Relaxed structures: SnGeSi2O8

Biaxial strain was applied to SnGeSi2O8 in the (100) plane. Positive strain is tensile. Indices refer to the conventional cell of the ordered crystal (Pm). The atoms and the rest of the lattice relaxed, so that the only stress is the imposed one.

SnGeSi2O8 (Pm), relaxed in r2SCAN (VASP):
{"group": "Pm", "cell": {"a": 4.355, "b": 2.863, "c": 8.863, "beta": 90.11}, "sites": [["Ge", "1a", 0.0004, 0, 0.481], ["O", "1a", 0.283, 0, 0.6451], ["O", "1a", 0.304, 0, 0.1538], ["O", "1a", 0.6815, 0, 0.3337], ["O", "1a", 0.729, 0, 0.8686], ["O", "1b", 0.1805, 0.5, 0.9289], ["O", "1b", 0.2079, 0.5, 0.3857], ["O", "1b", 0.8015, 0.5, 0.1072], ["O", "1b", 0.809, 0.5, 0.5777], ["Si", "1a", 0.0011, 0, 0.0176], ["Si", "1b", 0.4996, 0.5, 0.2437], ["Sn", "1b", 0.5025, 0.5, 0.7571]]}

SnGeSi2O8 (Pm), -0.75% biaxial strain in the (100) plane, relaxed in r2SCAN (VASP):
{"group": "Pm", "cell": {"a": 4.388, "b": 2.842, "c": 8.798, "beta": 90.07}, "sites": [["Ge", "1a", 0.0001, 0, 0.4811], ["O", "1a", 0.2843, 0, 0.6438], ["O", "1a", 0.3072, 0, 0.1525], ["O", "1a", 0.6787, 0, 0.3351], ["O", "1a", 0.7275, 0, 0.8696], ["O", "1b", 0.1783, 0.5, 0.9276], ["O", "1b", 0.2052, 0.5, 0.3845], ["O", "1b", 0.8047, 0.5, 0.1084], ["O", "1b", 0.8107, 0.5, 0.579], ["Si", "1a", 0.0012, 0, 0.0175], ["Si", "1b", 0.4997, 0.5, 0.2437], ["Sn", "1b", 0.5022, 0.5, 0.7571]]}

SnGeSi2O8 (Pm), -0.75% biaxial strain in the (100) plane, relaxed in PBEsol (VASP):
{"group": "Pm", "cell": {"a": 4.398, "b": 2.849, "c": 8.826, "beta": 90.05}, "sites": [["Ge", "1a", 0.9999, 0, 0.481], ["O", "1a", 0.284, 0, 0.6444], ["O", "1a", 0.3074, 0, 0.1528], ["O", "1a", 0.6785, 0, 0.3347], ["O", "1a", 0.728, 0, 0.8691], ["O", "1b", 0.1786, 0.5, 0.9281], ["O", "1b", 0.2053, 0.5, 0.3847], ["O", "1b", 0.8048, 0.5, 0.1081], ["O", "1b", 0.8103, 0.5, 0.5785], ["Si", "1a", 0.0014, 0, 0.0177], ["Si", "1b", 0.4997, 0.5, 0.2436], ["Sn", "1b", 0.5021, 0.5, 0.7573]]}

SnGeSi2O8 (Pm), -1.5% biaxial strain in the (100) plane, relaxed in r2SCAN (VASP):
{"group": "Pm", "cell": {"a": 4.423, "b": 2.82, "c": 8.732, "beta": 90.04}, "sites": [["Ge", "1a", 0.9999, 0, 0.4811], ["O", "1a", 0.2866, 0, 0.6421], ["O", "1a", 0.3108, 0, 0.151], ["O", "1a", 0.6754, 0, 0.3368], ["O", "1a", 0.7254, 0, 0.8709], ["O", "1b", 0.1755, 0.5, 0.9259], ["O", "1b", 0.2021, 0.5, 0.3831], ["O", "1b", 0.8083, 0.5, 0.1099], ["O", "1b", 0.8132, 0.5, 0.5807], ["Si", "1a", 0.0013, 0, 0.0175], ["Si", "1b", 0.4998, 0.5, 0.2437], ["Sn", "1b", 0.5019, 0.5, 0.7572]]}

SnGeSi2O8 (Pm), -1.5% biaxial strain in the (100) plane, relaxed in PBEsol (VASP):
{"group": "Pm", "cell": {"a": 4.435, "b": 2.827, "c": 8.76, "beta": 90.02}, "sites": [["Ge", "1a", 0.9997, 0, 0.481], ["O", "1a", 0.2869, 0, 0.6424], ["O", "1a", 0.3112, 0, 0.151], ["O", "1a", 0.6748, 0, 0.3366], ["O", "1a", 0.7252, 0, 0.8707], ["O", "1b", 0.1752, 0.5, 0.9262], ["O", "1b", 0.2017, 0.5, 0.383], ["O", "1b", 0.8087, 0.5, 0.1099], ["O", "1b", 0.8136, 0.5, 0.5805], ["Si", "1a", 0.0014, 0, 0.0177], ["Si", "1b", 0.4997, 0.5, 0.2436], ["Sn", "1b", 0.5018, 0.5, 0.7573]]}

SnGeSi2O8 (Pm), -2.25% biaxial strain in the (100) plane, relaxed in r2SCAN (VASP):
{"group": "Pm", "cell": {"a": 4.459, "b": 2.799, "c": 8.665, "beta": 90.0}, "sites": [["Ge", "1a", 0.9997, 0, 0.4812], ["O", "1a", 0.2893, 0, 0.6402], ["O", "1a", 0.3146, 0, 0.1492], ["O", "1a", 0.6719, 0, 0.3386], ["O", "1a", 0.7229, 0, 0.8724], ["O", "1b", 0.1724, 0.5, 0.9241], ["O", "1b", 0.1987, 0.5, 0.3814], ["O", "1b", 0.812, 0.5, 0.1116], ["O", "1b", 0.8161, 0.5, 0.5827], ["Si", "1a", 0.0013, 0, 0.0175], ["Si", "1b", 0.4997, 0.5, 0.2438], ["Sn", "1b", 0.5016, 0.5, 0.7572]]}

SnGeSi2O8 (Pm), -2.25% biaxial strain in the (100) plane, relaxed in PBEsol (VASP):
{"group": "Pm", "cell": {"a": 4.472, "b": 2.806, "c": 8.693, "beta": 90.02}, "sites": [["Ge", "1a", 0.9994, 0, 0.519], ["O", "1a", 0.29, 0, 0.3597], ["O", "1a", 0.315, 0, 0.8507], ["O", "1a", 0.6712, 0, 0.6615], ["O", "1a", 0.7226, 0, 0.1276], ["O", "1b", 0.172, 0.5, 0.0757], ["O", "1b", 0.1982, 0.5, 0.6187], ["O", "1b", 0.8124, 0.5, 0.8884], ["O", "1b", 0.8167, 0.5, 0.4175], ["Si", "1a", 0.0014, 0, 0.9823], ["Si", "1b", 0.4997, 0.5, 0.7563], ["Sn", "1b", 0.5015, 0.5, 0.2427]]}

SnGeSi2O8 (Pm), -2.25% biaxial strain in the (100) plane, other dimensions held, relaxed in r2SCAN (VASP):
{"group": "Pm", "cell": {"a": 4.354, "b": 2.799, "c": 8.665, "beta": 90.1}, "sites": [["Ge", "1a", 0.9995, 0, 0.481], ["O", "1a", 0.2822, 0, 0.6424], ["O", "1a", 0.31, 0, 0.1512], ["O", "1a", 0.6775, 0, 0.3366], ["O", "1a", 0.7278, 0, 0.8708], ["O", "1b", 0.1787, 0.5, 0.9263], ["O", "1b", 0.2037, 0.5, 0.3832], ["O", "1b", 0.8076, 0.5, 0.1098], ["O", "1b", 0.8088, 0.5, 0.58], ["Si", "1a", 0.0021, 0, 0.0177], ["Si", "1b", 0.5001, 0.5, 0.2437], ["Sn", "1b", 0.502, 0.5, 0.757]]}

SnGeSi2O8 (Pm), -2.25% biaxial strain in the (100) plane, other dimensions held, relaxed in PBEsol (VASP):
{"group": "Pm", "cell": {"a": 4.364, "b": 2.806, "c": 8.693, "beta": 90.09}, "sites": [["Ge", "1a", 0.9992, 0, 0.4809], ["O", "1a", 0.2805, 0, 0.6435], ["O", "1a", 0.31, 0, 0.1517], ["O", "1a", 0.6778, 0, 0.3361], ["O", "1a", 0.7289, 0, 0.8701], ["O", "1b", 0.1797, 0.5, 0.927], ["O", "1b", 0.2042, 0.5, 0.3837], ["O", "1b", 0.8075, 0.5, 0.5791], ["O", "1b", 0.8076, 0.5, 0.1094], ["Si", "1a", 0.0024, 0, 0.0178], ["Si", "1b", 0.5002, 0.5, 0.2437], ["Sn", "1b", 0.502, 0.5, 0.757]]}
